Relaxed structures: TaNbRu2

Biaxial strain was applied to TaNbRu2 in the (110) plane. Positive strain is tensile. The atoms and the rest of the lattice relaxed, so that the only stress is the imposed one.

TaNbRu2 (P4mm), +1.5% biaxial strain in the (110) plane, relaxed in r2SCAN:
{"group": "Cmm2", "cell": {"a": 4.246, "b": 4.38, "c": 27.697}, "sites": [["Nb", "2b", 0, 0.5, 0.1871], ["Nb", "2b", 0, 0.5, 0.3128], ["Nb", "2b", 0, 0.5, 0.5621], ["Nb", "2b", 0, 0.5, 0.8129], ["Ru", "2a", 0, 0, 0], ["Ru", "2a", 0, 0, 0.1168], ["Ru", "2a", 0, 0, 0.2564], ["Ru", "2a", 0, 0, 0.3773], ["Ru", "2a", 0, 0, 0.4922], ["Ru", "2a", 0, 0, 0.6305], ["Ru", "2a", 0, 0, 0.7445], ["Ru", "2a", 0, 0, 0.8832], ["Ta", "2b", 0, 0.5, 0.0617], ["Ta", "2b", 0, 0.5, 0.4368], ["Ta", "2b", 0, 0.5, 0.6874], ["Ta", "2b", 0, 0.5, 0.9382]]}

TaNbRu2 (P4mm), +1.5% biaxial strain in the (110) plane, relaxed in PBEsol:
{"group": "Cmm2", "cell": {"a": 4.215, "b": 4.349, "c": 27.549}, "sites": [["Nb", "2b", 0, 0.5, 0.1872], ["Nb", "2b", 0, 0.5, 0.3125], ["Nb", "2b", 0, 0.5, 0.5622], ["Nb", "2b", 0, 0.5, 0.8127], ["Ru", "2a", 0, 0, 0], ["Ru", "2a", 0, 0, 0.1188], ["Ru", "2a", 0, 0, 0.2541], ["Ru", "2a", 0, 0, 0.3777], ["Ru", "2a", 0, 0, 0.4937], ["Ru", "2a", 0, 0, 0.6298], ["Ru", "2a", 0, 0, 0.7452], ["Ru", "2a", 0, 0, 0.8815], ["Ta", "2b", 0, 0.5, 0.0621], ["Ta", "2b", 0, 0.5, 0.437], ["Ta", "2b", 0, 0.5, 0.6875], ["Ta", "2b", 0, 0.5, 0.938]]}

TaNbRu2 (P4mm), +3% biaxial strain in the (110) plane, relaxed in r2SCAN:
{"group": "Cmm2", "cell": {"a": 4.174, "b": 4.445, "c": 28.106}, "sites": [["Nb", "2b", 0, 0.5, 0.187], ["Nb", "2b", 0, 0.5, 0.3128], ["Nb", "2b", 0, 0.5, 0.5622], ["Nb", "2b", 0, 0.5, 0.8128], ["Ru", "2a", 0, 0, 0.0001], ["Ru", "2a", 0, 0, 0.1168], ["Ru", "2a", 0, 0, 0.2561], ["Ru", "2a", 0, 0, 0.3775], ["Ru", "2a", 0, 0, 0.4921], ["Ru", "2a", 0, 0, 0.6306], ["Ru", "2a", 0, 0, 0.7444], ["Ru", "2a", 0, 0, 0.8833], ["Ta", "2b", 0, 0.5, 0.0617], ["Ta", "2b", 0, 0.5, 0.4368], ["Ta", "2b", 0, 0.5, 0.6875], ["Ta", "2b", 0, 0.5, 0.9383]]}

TaNbRu2 (P4mm), +3% biaxial strain in the (110) plane, relaxed in PBEsol:
{"group": "Cmm2", "cell": {"a": 4.135, "b": 4.413, "c": 27.956}, "sites": [["Nb", "2b", 0, 0.5, 0.1872], ["Nb", "2b", 0, 0.5, 0.3126], ["Nb", "2b", 0, 0.5, 0.5623], ["Nb", "2b", 0, 0.5, 0.8126], ["Ru", "2a", 0, 0, 0.0001], ["Ru", "2a", 0, 0, 0.1189], ["Ru", "2a", 0, 0, 0.254], ["Ru", "2a", 0, 0, 0.3777], ["Ru", "2a", 0, 0, 0.4938], ["Ru", "2a", 0, 0, 0.6299], ["Ru", "2a", 0, 0, 0.7451], ["Ru", "2a", 0, 0, 0.8813], ["Ta", "2b", 0, 0.5, 0.062], ["Ta", "2b", 0, 0.5, 0.437], ["Ta", "2b", 0, 0.5, 0.6875], ["Ta", "2b", 0, 0.5, 0.938]]}

TaNbRu2 (P4mm), +4.5% biaxial strain in the (110) plane, relaxed in r2SCAN:
{"group": "Cmm2", "cell": {"a": 4.095, "b": 4.51, "c": 28.515}, "sites": [["Nb", "2b", 0, 0.5, 0.187], ["Nb", "2b", 0, 0.5, 0.3128], ["Nb", "2b", 0, 0.5, 0.5624], ["Nb", "2b", 0, 0.5, 0.8126], ["Ru", "2a", 0, 0, 0.0003], ["Ru", "2a", 0, 0, 0.1173], ["Ru", "2a", 0, 0, 0.2554], ["Ru", "2a", 0, 0, 0.3776], ["Ru", "2a", 0, 0, 0.4926], ["Ru", "2a", 0, 0, 0.6306], ["Ru", "2a", 0, 0, 0.7446], ["Ru", "2a", 0, 0, 0.8827], ["Ta", "2b", 0, 0.5, 0.0617], ["Ta", "2b", 0, 0.5, 0.4368], ["Ta", "2b", 0, 0.5, 0.6875], ["Ta", "2b", 0, 0.5, 0.9383]]}

TaNbRu2 (P4mm), +4.5% biaxial strain in the (110) plane, relaxed in PBEsol:
{"group": "Cmm2", "cell": {"a": 4.048, "b": 4.477, "c": 28.363}, "sites": [["Nb", "2b", 0, 0.5, 0.1874], ["Nb", "2b", 0, 0.5, 0.3128], ["Nb", "2b", 0, 0.5, 0.5626], ["Nb", "2b", 0, 0.5, 0.8125], ["Ru", "2a", 0, 0, 0.1218], ["Ru", "2a", 0, 0, 0.2483], ["Ru", "2a", 0, 0, 0.3788], ["Ru", "2a", 0, 0, 0.495], ["Ru", "2a", 0, 0, 0.6297], ["Ru", "2a", 0, 0, 0.7457], ["Ru", "2a", 0, 0, 0.8807], ["Ru", "2a", 0, 0, 0.9994], ["Ta", "2b", 0, 0.5, 0.0624], ["Ta", "2b", 0, 0.5, 0.4374], ["Ta", "2b", 0, 0.5, 0.6876], ["Ta", "2b", 0, 0.5, 0.938]]}

TaNbRu2 (P4mm), +4.5% biaxial strain in the (110) plane, other dimensions held, relaxed in r2SCAN:
{"group": "Cmm2", "cell": {"a": 4.315, "b": 4.51, "c": 28.515}, "sites": [["Nb", "2b", 0, 0.5, 0.1872], ["Nb", "2b", 0, 0.5, 0.3132], ["Nb", "2b", 0, 0.5, 0.5621], ["Nb", "2b", 0, 0.5, 0.8126], ["Ru", "2a", 0, 0, 0.0004], ["Ru", "2a", 0, 0, 0.1139], ["Ru", "2a", 0, 0, 0.2594], ["Ru", "2a", 0, 0, 0.3766], ["Ru", "2a", 0, 0, 0.4893], ["Ru", "2a", 0, 0, 0.6317], ["Ru", "2a", 0, 0, 0.7432], ["Ru", "2a", 0, 0, 0.8867], ["Ta", "2b", 0, 0.5, 0.0613], ["Ta", "2b", 0, 0.5, 0.4362], ["Ta", "2b", 0, 0.5, 0.6874], ["Ta", "2b", 0, 0.5, 0.9389]]}

TaNbRu2 (P4mm), +4.5% biaxial strain in the (110) plane, other dimensions held, relaxed in PBEsol:
{"group": "Cmm2", "cell": {"a": 4.284, "b": 4.477, "c": 28.363}, "sites": [["Nb", "2b", 0, 0.5, 0.1872], ["Nb", "2b", 0, 0.5, 0.3129], ["Nb", "2b", 0, 0.5, 0.5621], ["Nb", "2b", 0, 0.5, 0.8126], ["Ru", "2a", 0, 0, 0.0002], ["Ru", "2a", 0, 0, 0.1156], ["Ru", "2a", 0, 0, 0.2574], ["Ru", "2a", 0, 0, 0.3773], ["Ru", "2a", 0, 0, 0.4911], ["Ru", "2a", 0, 0, 0.6311], ["Ru", "2a", 0, 0, 0.7439], ["Ru", "2a", 0, 0, 0.8847], ["Ta", "2b", 0, 0.5, 0.0615], ["Ta", "2b", 0, 0.5, 0.4366], ["Ta", "2b", 0, 0.5, 0.6874], ["Ta", "2b", 0, 0.5, 0.9385]]}
